Relaxed structures: InSiS3

One point defect at a time was put into a sheet of InSiS3: In vacancy; Si-on-In antisite. The perfect cell has 30 atoms. Its lattice was held, and the atoms relaxed.

A sheet of InSiS3, relaxed in r2SCAN (VASP):
30
Lattice="-5.3033 5.931 0 -5.3033 -5.931 0 0 0 21.629" pbc="T T F"
S -7.071 -1.974 6.47
S -3.536 -1.974 6.47
S -5.303 3.957 6.47
Si -8.839 -1.501 7.676
Si -5.303 -1.501 7.676
Si -1.768 -1.501 7.676
S -8.839 0.621 7.993
S -5.303 0.621 7.993
S -1.768 0.621 7.993
S -5.303 -2.389 9.575
S -7.071 3.542 9.575
S -3.536 3.542 9.575
In -5.303 -4.931 9.835
In -7.071 1 9.835
In -3.536 1 9.835
In -7.071 -1 11.794
In -3.536 -1 11.794
In -5.303 4.931 11.794
S -7.071 -3.542 12.054
S -3.536 -3.542 12.054
S -5.303 2.389 12.054
S -8.839 -0.621 13.636
S -5.303 -0.621 13.636
S -1.768 -0.621 13.636
Si -8.839 1.501 13.953
Si -5.303 1.501 13.953
Si -1.768 1.501 13.953
S -5.303 -3.957 15.159
S -7.071 1.974 15.159
S -3.536 1.974 15.159

A sheet of InSiS3, relaxed in PBEsol (VASP):
30
Lattice="-5.2674 5.9472 0 -5.2674 -5.9472 0 0 0 21.629" pbc="T T F"
S -7.023 -1.901 6.54
S -3.512 -1.901 6.54
S -5.267 4.046 6.54
Si -8.779 -1.388 7.745
Si -5.267 -1.388 7.745
Si -1.756 -1.388 7.745
S -8.779 0.732 8.052
S -5.267 0.732 8.052
S -1.756 0.732 8.052
S -5.267 -2.321 9.641
S -7.023 3.626 9.641
S -3.512 3.626 9.641
In -5.267 -4.881 9.928
In -7.023 1.066 9.928
In -3.512 1.066 9.928
In -7.023 -1.066 11.701
In -3.512 -1.066 11.701
In -5.267 4.881 11.701
S -7.023 -3.626 11.988
S -3.512 -3.626 11.988
S -5.267 2.321 11.988
S -8.779 -0.732 13.577
S -5.267 -0.732 13.577
S -1.756 -0.732 13.577
Si -8.779 1.388 13.884
Si -5.267 1.388 13.884
Si -1.756 1.388 13.884
S -5.267 -4.046 15.089
S -7.023 1.901 15.089
S -3.512 1.901 15.089

A sheet of InSiS3, relaxed in PBEsol+D3 (SIESTA):
30
Lattice="-5.263 5.9342 0 -5.263 -5.9342 0 0 0 21.629" pbc="T T F"
S -7.017 -1.92 6.528
S -3.509 -1.92 6.528
S -5.263 4.014 6.528
Si -8.772 -1.376 7.742
Si -5.263 -1.376 7.742
Si -1.754 -1.376 7.742
S -8.772 0.763 8.03
S -5.263 0.763 8.03
S -1.754 0.763 8.03
S -5.263 -2.301 9.66
S -7.017 3.633 9.66
S -3.509 3.633 9.66
In -5.263 -4.873 9.928
In -7.017 1.061 9.928
In -3.509 1.061 9.928
In -7.017 -1.061 11.701
In -3.509 -1.061 11.701
In -5.263 4.873 11.701
S -7.017 -3.633 11.969
S -3.509 -3.633 11.969
S -5.263 2.301 11.969
S -8.772 -0.763 13.599
S -5.263 -0.763 13.599
S -1.754 -0.763 13.599
Si -8.772 1.376 13.887
Si -5.263 1.376 13.887
Si -1.754 1.376 13.887
S -5.263 -4.014 15.101
S -7.017 1.92 15.101
S -3.509 1.92 15.101

A neutral In vacancy in a sheet of InSiS3, 30-atom cell, relaxed in r2SCAN (VASP):
29
Lattice="-5.3033 5.931 0 -5.3033 -5.931 0 0 0 21.629" pbc="T T F"
S -7.075 -1.62 6.725
S -3.532 -1.62 6.725
S -5.303 4.311 6.66
Si -8.864 -0.979 7.811
Si -1.742 -0.979 7.811
Si -5.303 -1.062 7.896
S -8.979 1.035 8.213
S -1.628 1.035 8.213
S -5.303 1.029 8.257
S -5.303 -2.234 9.658
S -6.996 3.858 9.724
S -3.61 3.858 9.724
In -7.253 1.205 10.001
In -3.353 1.205 10.001
In -6.997 -1.226 11.468
In -3.61 -1.226 11.468
In -5.303 4.522 11.642
S -6.965 -3.818 11.922
S -3.641 -3.818 11.922
S -5.303 2.025 11.985
S -8.82 -0.94 13.38
S -1.787 -0.94 13.38
S -5.303 -0.997 13.479
Si -8.838 1.163 13.787
Si -1.769 1.163 13.787
Si -5.303 1.078 13.879
S -5.303 -4.326 15.003
S -7.086 1.606 15.033
S -3.521 1.606 15.033

A neutral In vacancy in a sheet of InSiS3, 30-atom cell, relaxed in PBEsol (VASP):
29
Lattice="-5.2674 5.9472 0 -5.2674 -5.9472 0 0 0 21.629" pbc="T T F"
S -5.267 4.316 6.681
S -7.028 -1.629 6.75
S -3.507 -1.629 6.75
Si -8.807 -0.97 7.841
Si -1.728 -0.97 7.841
Si -5.267 -1.057 7.928
S -8.94 1.056 8.231
S -1.595 1.056 8.231
S -5.267 1.045 8.272
S -5.267 -2.264 9.676
S -6.946 3.861 9.743
S -3.589 3.861 9.743
In -7.207 1.202 10.013
In -3.328 1.202 10.013
In -6.951 -1.226 11.457
In -3.584 -1.226 11.457
In -5.267 4.529 11.657
S -6.895 -3.831 11.883
S -3.64 -3.831 11.883
S -5.267 2.023 11.946
S -8.747 -0.953 13.385
S -1.788 -0.953 13.385
S -5.267 -1.014 13.47
Si -5.267 1.073 13.847
Si -8.776 1.163 13.754
Si -1.759 1.163 13.754
S -5.267 -4.325 14.978
S -7.036 1.628 15.008
S -3.499 1.628 15.008

A neutral In vacancy in a sheet of InSiS3, 30-atom cell, relaxed in PBEsol+D3 (SIESTA):
29
Lattice="-5.263 5.9342 0 -5.263 -5.9342 0 0 0 21.629" pbc="T T F"
S -7.024 -1.652 6.727
S -3.502 -1.652 6.727
S -5.263 4.282 6.661
Si -8.8 -0.962 7.831
Si -1.726 -0.962 7.831
Si -5.263 -1.067 7.916
S -8.931 1.082 8.218
S -5.263 1.055 8.249
S -1.595 1.082 8.218
S -5.263 -2.285 9.678
S -6.938 3.857 9.748
S -3.588 3.857 9.748
In -7.187 1.178 10.012
In -3.339 1.178 10.012
In -6.943 -1.229 11.477
In -3.583 -1.229 11.477
In -5.263 4.598 11.648
S -6.859 -3.858 11.86
S -3.667 -3.858 11.86
S -5.263 2.049 11.93
S -8.736 -0.985 13.423
S -1.79 -0.985 13.423
S -5.263 -1.023 13.505
Si -5.263 1.09 13.844
Si -8.763 1.155 13.765
Si -1.763 1.155 13.765
S -5.263 -4.296 14.998
S -7.028 1.672 15.019
S -3.498 1.672 15.019

A neutral Si-on-In antisite in a sheet of InSiS3, 30-atom cell, spin-polarized, relaxed in r2SCAN (VASP):
30
Lattice="-5.3033 5.931 0 -5.3033 -5.931 0 0 0 21.629" pbc="T T F"
S -7.084 -1.802 6.43
S -3.523 -1.802 6.43
S -5.303 4.017 6.455
Si -8.85 -1.451 7.671
Si -1.757 -1.451 7.671
Si -5.303 -1.437 7.667
S -8.843 0.707 8.009
S -1.764 0.707 8.009
S -5.303 0.61 8.247
Si -5.303 -4.824 9.268
S -5.303 -2.639 9.423
S -7.085 3.602 9.56
S -3.522 3.602 9.56
In -7.079 1.061 10.182
In -3.528 1.061 10.182
In -5.303 5.202 11.444
S -7.015 -3.637 12.035
S -3.592 -3.637 12.035
In -7.116 -1.117 11.951
In -3.491 -1.117 11.951
S -5.303 2.324 12.014
S -8.93 -0.687 13.653
S -1.676 -0.687 13.653
S -5.303 -0.732 13.752
Si -5.303 1.4 13.914
Si -8.835 1.407 13.958
Si -1.771 1.407 13.958
S -5.303 -3.98 15.136
S -7.056 1.946 15.108
S -3.55 1.946 15.108

A neutral Si-on-In antisite in a sheet of InSiS3, 30-atom cell, spin-polarized, relaxed in PBEsol (VASP) (doubtful):
30
Lattice="-5.2674 5.9472 0 -5.2674 -5.9472 0 0 0 21.629" pbc="T T F"
S -7.049 -1.722 6.509
S -3.485 -1.722 6.509
S -5.267 4.145 6.53
Si -5.267 -1.337 7.736
Si -8.796 -1.331 7.765
Si -1.739 -1.331 7.765
S -8.797 0.823 8.117
S -1.738 0.823 8.117
S -5.267 0.731 8.251
Si -5.267 -4.765 9.466
S -5.267 -2.531 9.513
S -7.02 3.666 9.636
S -3.514 3.666 9.636
In -7.018 1.069 10.212
In -3.517 1.069 10.212
In -5.267 5.135 11.383
In -7.027 -1.185 11.844
In -3.508 -1.185 11.844
S -6.936 -3.724 11.942
S -3.599 -3.724 11.942
S -5.267 2.301 11.986
S -8.879 -0.798 13.543
S -1.656 -0.798 13.543
S -5.267 -0.833 13.725
Si -8.779 1.303 13.86
Si -5.267 1.299 13.863
Si -1.756 1.303 13.86
S -5.267 -4.081 15.046
S -7.028 1.868 15.039
S -3.507 1.868 15.039
